Relaxed structures: YB6

In YB6, one Y atom in 4 was replaced by Cr or Au. All runs used one cell of 28 atoms, in which the atoms and the lattice relaxed.

Cr substituting for Y in YB6 (Pm-3m), 1 in 4, spin-polarized, relaxed in r2SCAN (VASP) (doubtful: the result may have an error that comes from the set-up or the analysis):
28
Lattice="-4.0997 4.0994 4.1198 4.0991 4.0994 4.1193 -4.0991 4.0994 -4.1193" pbc="T T T"
B -2.05 3.275 -2.058
B -2.05 4.916 -2.058
B -4.922 6.148 -2.058
B -3.281 6.147 -2.058
B -2.009 6.189 -0.862
B -2.014 6.183 0.779
Cr -0.002 8.195 0.947
B -2.058 3.276 1.986
B -2.058 4.916 1.986
B -4.922 6.14 1.986
B -3.282 6.139 1.986
B -0.823 6.143 2.062
B 0.818 6.143 2.062
B -2.054 7.375 2.062
B -2.054 9.016 2.062
B -2.095 6.102 3.258
B 2.091 6.102 3.257
B -2.095 10.288 3.258
Y -0.001 4.096 3.952
Y -4.102 8.195 3.953
Y -0.003 8.195 4.275
B -2.09 6.107 4.899
B 2.085 6.108 4.898
B -2.09 10.283 4.899
B -0.823 6.151 6.106
B 0.817 6.151 6.105
B -2.046 7.375 6.106
B -2.046 9.015 6.106

Cr substituting for Y in YB6 (Pm-3m), 1 in 4, spin-polarized, relaxed in PBEsol (VASP) (doubtful: the result may have an error that comes from the set-up or the analysis):
28
Lattice="-4.0668 4.0679 4.1163 4.069 4.0679 4.1186 -4.069 4.0679 -4.1186" pbc="T T T"
B -2.044 3.255 -1.984
B -2.044 4.873 -1.984
B -4.879 6.091 -1.985
B -3.262 6.091 -1.984
B -1.919 6.216 -0.871
B -1.919 6.214 0.768
Cr -0.001 8.132 1.233
B -2.029 3.245 1.904
B -2.029 4.883 1.904
B -4.889 6.105 1.903
B -3.25 6.105 1.904
B -0.81 6.105 2.133
B 0.807 6.105 2.135
B -2.028 7.323 2.133
B -2.028 8.941 2.133
B -2.153 5.981 3.246
B 2.15 5.981 3.247
B -2.153 10.284 3.246
Y -0.004 4.064 3.875
Y -4.07 8.132 3.874
Y 0.001 8.132 4.265
B -2.151 5.982 4.886
B 2.15 5.982 4.887
B -2.151 10.282 4.886
B -0.82 6.092 6.022
B 0.819 6.092 6.023
B -2.041 7.313 6.022
B -2.041 8.951 6.022

Au substituting for Y in YB6 (Pm-3m), 1 in 4, relaxed in r2SCAN (VASP):
{"group": "Im-3m", "cell": {"a": 8.223}, "sites": [["Au", "2a", 0, 0, 0], ["B", "48k", 0.1, 0.2497, 0.2497], ["Y", "6b", 0, 0, 0.5]]}

Au substituting for Y in YB6 (Pm-3m), 1 in 4, relaxed in PBEsol (VASP):
{"group": "Im-3m", "cell": {"a": 8.196}, "sites": [["Au", "2a", 0, 0, 0], ["B", "48k", 0.0999, 0.2497, 0.2497], ["Y", "6b", 0, 0, 0.5]]}

Au substituting for Y in YB6 (Pm-3m), 1 in 4, relaxed in LDA (GPAW):
{"group": "Im-3m", "cell": {"a": 8.121}, "sites": [["Au", "2a", 0, 0, 0], ["B", "48k", 0.1, 0.2498, 0.2498], ["Y", "6b", 0, 0, 0.5]]}
